Relaxed structures: CaAgAsO4

Films of CaAgAsO4 with (100) faces were cut to different thicknesses. Each has the bulk's composition, and bare surfaces. The in-plane lattice was held at the bulk's, and all atoms relaxed.

CaAgAsO4 (I-4), relaxed in PBEsol (VASP):
{"group": "I-4", "cell": {"a": 5.569, "c": 7.94}, "sites": [["Ag", "2a", 0, 0, 0], ["As", "2d", 0, 0.5, 0.75], ["Ca", "2b", 0, 0, 0.5], ["O", "8g", 0.1736, 0.3118, 0.63]]}

The (100) surface of CaAgAsO4 (I-4), 5.6 Å film, relaxed in PBEsol (VASP):
14
Lattice="5.5685 0 0 0 7.94 0 0 0 17.8808" pbc="T T F"
Ag 3.034 4.973 6.645
O 1.443 6.366 6.563
O 4.993 4.349 7.235
As 0.142 5.894 7.589
O 4.546 7.111 7.703
Ca 2.552 7.37 8.605
O 1.826 1.652 8.782
O 0.958 5.622 9.098
Ca 0.232 3.4 9.275
O 3.807 3.141 10.178
As 2.642 1.924 10.292
O 3.36 0.379 10.646
Ag 5.318 1.003 11.236
O 1.341 2.396 11.318

The (100) surface of CaAgAsO4 (I-4), 8.4 Å film, relaxed in PBEsol (VASP):
21
Lattice="5.5685 0 0 0 7.94 0 0 0 20.6652" pbc="T T F"
O 1.061 4.993 6.544
O 4.434 6.835 6.602
As 5.559 5.919 7.478
Ca 2.802 7.856 7.584
Ag 2.713 4.555 7.817
O 0.963 7.002 8.437
O 4.671 4.933 8.612
O 3.74 0.944 9.273
O 1.744 2.844 9.354
As 2.784 1.902 10.333
Ca 0 3.832 10.333
Ag 0 7.713 10.333
O 3.825 2.844 11.311
O 1.829 0.944 11.393
O 0.898 4.933 12.053
O 4.606 7.002 12.229
Ag 2.855 4.555 12.848
Ca 2.766 7.856 13.081
As 0.01 5.919 13.188
O 4.507 4.993 14.121
O 1.135 6.835 14.063

The (100) surface of CaAgAsO4 (I-4), 11.1 Å film, relaxed in PBEsol (VASP):
28
Lattice="5.5685 0 0 0 7.94 0 0 0 23.4496" pbc="T T F"
O 1.102 5.369 6.237
O 4.491 7.18 6.913
Ag 2.894 4.929 7.232
As 0.096 6.058 7.427
Ca 2.839 0.288 7.942
O 4.773 4.788 8.235
O 1.185 6.848 8.529
O 1.528 1.963 9.409
O 4.093 1.241 9.563
Ca 5.362 3.417 9.941
Ag 0.267 7.672 10.351
As 2.789 1.794 10.58
O 3.388 3.299 11.128
O 0.489 4.704 11.649
O 2.295 0.734 11.8
O 4.965 7.269 12.322
As 5.564 5.764 12.87
Ag 2.517 3.702 13.098
Ca 2.991 7.388 13.509
O 4.26 5.211 13.887
O 1.256 5.934 14.041
O 1.6 2.878 14.92
O 3.58 0.818 15.214
Ca 5.514 4.258 15.508
As 2.688 2.088 16.023
Ag 5.459 0.959 16.218
O 3.862 3.21 16.537
O 1.682 1.399 17.213

The (100) surface of CaAgAsO4 (I-4), 13.9 Å film, relaxed in PBEsol (VASP):
35
Lattice="5.5685 0 0 0 7.94 0 0 0 26.234" pbc="T T F"
O 0.979 5.451 6.417
O 4.324 7.216 6.887
Ag 2.71 4.939 7.479
As 5.483 6.164 7.545
Ca 2.596 0.291 7.809
O 4.622 4.914 8.414
O 0.942 6.996 8.671
O 1.647 2.381 9.168
O 3.824 0.824 9.571
Ca 0.01 3.749 10.088
As 2.744 1.876 10.398
Ag 0.068 7.755 10.657
O 3.658 3.144 11.079
O 1.843 1.06 11.609
O 0.877 4.623 11.976
O 4.48 6.542 12.23
Ag 2.784 3.799 13.117
As 0 5.548 13.117
Ca 2.784 7.654 13.117
O 1.088 6.542 14.004
O 4.691 4.623 14.258
O 3.726 1.06 14.625
O 1.91 3.144 15.155
Ag 5.501 7.755 15.577
As 2.824 1.876 15.836
Ca 5.558 3.749 16.146
O 1.744 0.824 16.663
O 3.921 2.381 17.066
O 4.626 6.996 17.563
O 0.947 4.914 17.82
Ca 2.973 0.291 18.425
As 0.085 6.164 18.689
Ag 2.858 4.939 18.755
O 1.244 7.216 19.347
O 4.589 5.451 19.817
